BaNiSb (P213)

The starting structure is a calculated one from the Alexandria database (agm002227322).

Structure relaxed by r2SCAN in our DFT code. Also run on that structure: the hybrid HSE06 (our DFT code). Relaxed separately: PBEsol (our DFT code) and the machine-learned potential MACE-MPA-0.

Computing times, on virtual CPUs of a shared AMD EPYC server
Method | k-points | One run
r2SCAN (our DFT code) | 5×5×5 | 81 s on 1 CPU
r2SCAN (VASP) | 5×5×5 | not given
PBEsol (our DFT code) | 5×5×5 | 40 s on 1 CPU
r2SCAN (our DFT code, second run) | 5×5×5 | 43 s on 1 CPU
HISS (our DFT code) | 5×5×5 | 64 s on 8 CPUs
HSE06 (our DFT code) | 5×5×5 | 56 s on 8 CPUs
MACE-MPA-0 | n/a | under 1 s on 1 CPU
PBEsol+DMFT (w2dynamics) | 6×6×6 | not given
One run is the wall time to compute the 12-atom cell from scratch, at fixed geometry with those k-points, plus any analysis of its bands, orbitals and charges, which differs between methods. DMFT's k-points and times are for primitive cells, which can have fewer atoms, and one run covers its bands and all the iterations of its loop.

The properties listed below are for a state with no moment on Ni. HSE06 tends to make a metal's bands too wide and its moments too large, so a GGA is often nearer to measurement. The density of states is a broadened average over interpolated bands, and can be 20% or more from the value at the Fermi level itself.

The crystal is cubic (P213). Its primitive cell in fractional coordinates:
a, b, c = 6.908, 6.908, 6.908 Å; α, β, γ = 90°, 90°, 90°
Ni 0.8463 0.8463 0.8463
Ni 0.6537 0.1537 0.3463
Ni 0.3463 0.6537 0.1537
Ni 0.1537 0.3463 0.6537
Sb 0.4108 0.4108 0.4108
Sb 0.0892 0.5892 0.9108
Sb 0.9108 0.0892 0.5892
Sb 0.5892 0.9108 0.0892
Ba 0.1125 0.1125 0.1125
Ba 0.3875 0.8875 0.6125
Ba 0.6125 0.3875 0.8875
Ba 0.8875 0.6125 0.3875

Formation energy (eV/atom): r2SCAN gives −0.713, PBEsol gives −0.635, MACE-MPA-0 gives −0.628
Volume per atom (Å³): r2SCAN gives 27.47, PBEsol gives 26.48, MACE-MPA-0 gives 27.95
Bulk modulus (GPa): PBEsol gives 59, MACE-MPA-0 gives 48
Density of states within 0.4 eV of E_F (states/eV per atom): r2SCAN gives 0.61, HSE06 gives 0.51, PBEsol gives 0.62
Shear modulus (GPa): PBEsol gives 20, MACE-MPA-0 gives 15
Debye temperature from elasticity (K): PBEsol gives 193, MACE-MPA-0 gives 170

It has no band gap in r2SCAN. It has none in HISS or HSE06 either. Dynamical mean-field theory (PBEsol+DMFT in w2dynamics; U = 8.5 eV and J = 0.93 eV on Ni d; a static U of 2 eV on Sb p) describes the paramagnet at 600 K. Such results depend on U and J, and some true Mott insulators stay metals. The paramagnet is a Fermi liquid. It has a mass enhancement of 1.3 and no large unscreened d moment.

At 0 K, PBEsol finds no imaginary vibration at the zone centre.